Tl2NaLiS2 (P4/mmm)

This crystal was derived from InCuO (Cmme; itself made from Cu2O by substitution) by replacing Cu by Li, then making a 1 + 1 superlattice of Li and Na (001) planes (on the ordered crystal's own axes), then replacing O by S, then replacing In by Tl.

Structure relaxed by PBE in the program VASP. Relaxed separately: the machine-learned potential MACE-MPA-0.

Computing times, on virtual CPUs of a shared server
Method | k-points | One run
PBE (VASP) | 11×11×4 | 3.1 min on 1 CPU
r2SCAN (VASP) | 11×11×4 | 7.9 min on 2 CPUs
MACE-MPA-0 | n/a | under 1 s on 1 CPU
One run is the wall time to compute the 6-atom cell from scratch, at fixed geometry with those k-points, plus any analysis of its bands, orbitals and charges, which differs between methods.

A machine-learned potential finds that this structure, once disturbed, distorts and gains at least 245 meV per atom. The density of states is a broadened average over interpolated bands, and can be 20% or more from the value at the Fermi level itself. The formation energy's elemental references include the S8 molecule.

{"space_group": "P4/mmm (No. 123)", "abc_angstrom": [3.827, 3.827, 11.144], "angles": [90, 90, 90], "sites": [["S", "1c", 0.5, 0.5, 0], ["S", "1d", 0.5, 0.5, 0.5], ["Na", "1a", 0, 0, 0], ["Li", "1b", 0, 0, 0.5], ["Tl", "2h", 0.5, 0.5, 0.2506]]}

Formation energy (eV/atom): PBE gives −0.459, MACE-MPA-0 gives −0.474
Volume per atom (Å³): PBE gives 27.21, MACE-MPA-0 gives 28.01
Density of states at E_F (states/eV per atom): PBE gives 0.40

It has no band gap in PBE, and the states at the Fermi level are mainly S p and Tl p.

At 0 K, MACE-MPA-0 finds it unstable, with imaginary vibration at the zone centre (down to 54i cm⁻¹).